Computed properties of TlScCl2F4 (C2/m)

This crystal was built from TlGaF6 (R-3) by replacing 33.3% of the F by Cl in an ordered pattern, then replacing Ga by Sc.

The geometry is from r2SCAN (our DFT code, 500 eV cutoff) under symmetry constraints. Single-point runs followed with the hybrid HSE06 (VASP). Values from PBEsol (our DFT code) follow a separate relaxation.

Computing times, on virtual CPUs of a shared AMD EPYC server
Method | k-points | One run
r2SCAN (our DFT code) | 6×6×6 | 52 s on 1 CPU
PBEsol (our DFT code) | 6×6×6 | 34 s on 1 CPU
TASK (VASP) | 6×6×6 | not given
HSE06 (VASP) | 3×3×3 | not given
CAM-B3LYP (our DFT code) | 3×3×3 | 38 s on 1 CPU
One run is the wall time to compute the 8-atom cell from scratch, at fixed geometry with those k-points, plus any analysis of its bands, orbitals and charges, which differs between methods.

Spin-orbit coupling is left out of the properties listed below, though the crystal holds Tl.

The crystal is monoclinic, C2/m (No. 12), with a = 10.031 Å, b = 6.448 Å, c = 5.098 Å, β = 119.4°. Its sites are F 8j (0.0682, 0.277, 0.323); Cl 4i (0.7595, 0, 0.006); Sc 2d (0, 1/2, 1/2); Tl 2a (0, 0, 0). Sc has 2 Cl at 2.62 and 4 F at 1.99 Å; Tl has 2 Cl at 2.43 and 4 F at 2.30 Å.

Property | Method and value
Band gap (eV) | r2SCAN gives 2.39, HSE06 gives 3.42, PBEsol gives 1.94
Formation energy (eV/atom) | r2SCAN gives −2.607, PBEsol gives −2.379
Volume per atom (Å³) | r2SCAN gives 17.96, PBEsol gives 18.33
Mean static permittivity | r2SCAN gives 9.9, PBEsol gives 10.5
Bulk modulus (GPa) | PBEsol gives 18
Long-wavelength refractive index | r2SCAN gives 1.74, PBEsol gives 1.79

In r2SCAN the gap is indirect; the valence edge is mainly Cl p; the conduction edge is mainly Tl s and Cl p. CAM-B3LYP typically makes a semiconductor's gap 2.5 eV too wide. The hybrid CAM-B3LYP in our DFT code disagrees on the band gap, giving 6.38 eV. TASK in the program GPAW has no result, as it didn't converge within the allowed steps.

At 0 K, r2SCAN finds no imaginary vibration at the zone centre.